Crystal record: LuSc3C3 (Cc)

LuSc3C3 was derived from Sc4C3 (I-43d) by replacing 25% of the Sc by Lu in an ordered pattern.

The geometry is from HSE06 (420 eV cutoff) under symmetry constraints. Single-point runs followed with r2SCAN+SOC. Values from r2SCAN follow a separate relaxation.

Computing times, on virtual CPUs of a shared AMD EPYC server
Method | k-points | One run
HSE06 | 3×3×3 | 3 min on 1 CPU
r2SCAN | 5×5×5 | 2.6 min on 1 CPU
r2SCAN+SOC | 5×5×5 | 5.4 min on 2 CPUs
DD-r2SCANH+SOC | 3×3×3 | 6.2 min on 6 CPUs
One run is the wall time to compute the 14-atom cell from scratch, at fixed geometry with those k-points, plus any analysis of its bands, orbitals and charges, which differs between methods. One run of DD-r2SCANH+SOC leaves out the run for its permittivity. Semilocal runs correct the energies, forces and stresses of HSE06 for a coarse k-mesh, and a single run's time leaves them out.

The formation energy's elemental references include diamond-cubic C. The HSE06 k-mesh is coarse, which can put its gap about 0.05 eV off.

The crystal is monoclinic (Cc). Its primitive cell in extended XYZ format, in Å:
14
Lattice="-3.6561 3.6455 3.6438 3.6578 -3.6724 3.6724 3.6544 3.6707 -3.6707" pbc="T T T"
C 3.699 1.812 0.906
C 1.872 0.903 3.668
C 3.664 -1.866 2.759
C -1.821 2.723 3.673
C 2.696 3.667 -1.881
C 0.869 3.69 1.813
Sc 5.156 2.157 -1.461
Sc 4.021 -0.304 0.331
Sc 3.984 0.308 3.31
Sc -1.464 5.151 2.112
Sc -1.501 2.172 1.499
Sc 3.329 3.27 3.323
Lu 1.458 1.442 1.429
Lu -0.369 0.381 4.038

At 0 K, PBEsol in a DFT program finds no imaginary vibration at the zone centre. Its HSE06 energy of mixing from Sc4C3 and Lu4C3 in the I-43d structure is +14 meV/atom.

Property | Method and value
Band gap (eV) | HSE06 gives 1.07, r2SCAN gives 0.61, r2SCAN+SOC gives 0.63
Formation energy (eV/atom) | HSE06 gives −0.583, r2SCAN gives −0.665
Volume per atom (Å³) | HSE06 gives 13.98, r2SCAN gives 13.94
Bulk modulus (GPa) | HSE06 gives 113, r2SCAN gives 113
Harmonic-mean electron mass (m_e) | HSE06 gives 0.252, r2SCAN gives 0.210, r2SCAN+SOC gives 0.220

In HSE06 the gap is direct. PBEsol in a DFT program disagrees on the band gap, giving 0.21 eV.